Crystal record: Ta2WMn (Pmma)

The starting structure is a calculated one from the Alexandria database (agm005661578).

Our DFT code relaxed the cell in r2SCAN, with our DFT code's soft PAW datasets, plane waves to 500 eV, Gaussian smearing of 0.1 eV. That geometry also served for the hybrid HSE06 (our DFT code) and the hybrid HISS+SOC (our DFT code). A copy was also relaxed with PBEsol (our DFT code).

Computing times, on virtual CPUs of a shared AMD EPYC server
Method | k-points | One run
r2SCAN (our DFT code) | 8×12×4 | 80 s on 1 CPU
r2SCAN (VASP) | 8×12×4 | not given
PBEsol (our DFT code) | 8×12×4 | 55 s on 1 CPU
r2SCAN+rVV10 (our DFT code) | 8×12×4 | 51 s on 1 CPU
HSE06 (our DFT code) | 8×11×4 | 52 s on 8 CPUs
HISS+SOC (our DFT code) | 8×11×4 | 4.4 min on 16 CPUs
PBEsol+DMFT (w2dynamics) | 12×8×4 | not given
One run is the wall time to compute the 8-atom cell from scratch, at fixed geometry with those k-points, plus any analysis of its bands, orbitals and charges, which differs between methods. DMFT's k-points and times are for primitive cells, which can have fewer atoms, and one run covers its bands and all the iterations of its loop.

The properties listed below are for a state with no moment on Mn. The formation energy's elemental references include antiferromagnetic fcc Mn. HSE06 tends to make a metal's bands too wide and its moments too large, so a GGA is often nearer to measurement. HISS+SOC tends to make a metal's bands too wide and its moments too large, so a GGA is often nearer to measurement. HISS is a doubly range-separated hybrid on PBE, with exact exchange only at middle range. The density of states is a broadened average over interpolated bands, and can be 20% or more from the value at the Fermi level itself.

Property | Method and value
Formation energy (eV/atom) | r2SCAN gives −0.065, PBEsol gives −0.142
Volume per atom (Å³) | r2SCAN gives 15.55, PBEsol gives 15.29
Bulk modulus (GPa) | PBEsol gives 257
Density of states at E_F (states/eV per atom) | r2SCAN gives 0.53, HSE06 gives 0.47, PBEsol gives 0.54, HISS+SOC gives 0.44
Shear modulus (GPa) | PBEsol gives 109
Debye temperature from elasticity (K) | PBEsol gives 348
Highest phonon at Γ (cm⁻¹) | PBEsol gives 268

It has no band gap in r2SCAN, and the states at the Fermi level are mainly W d, Mn d and Ta d. It has none in HSE06 or HISS+SOC either. Dynamical mean-field theory (PBEsol+DMFT in w2dynamics; U = 6 eV and J = 0.76 eV on Mn d) describes the paramagnet at 600 K. Such results depend on U and J. The paramagnet is a Fermi liquid. It has a mass enhancement of 1.1 and no large unscreened d moment.

At 0 K, PBEsol finds no imaginary vibration at the zone centre.

data_Ta2WMn
_symmetry_space_group_name_H-M 'Pmma'
_symmetry_Int_Tables_number 51
_cell_length_a 4.467
_cell_length_b 3.139
_cell_length_c 8.874
_cell_angle_alpha 90
_cell_angle_beta 90
_cell_angle_gamma 90
loop_
_atom_site_label
_atom_site_fract_x
_atom_site_fract_y
_atom_site_fract_z
Mn1 0.25 0.5 0.1199
Ta1 0.75 0 0.1148
Ta2 0.25 0 0.3661
W1 0.25 0.5 0.6292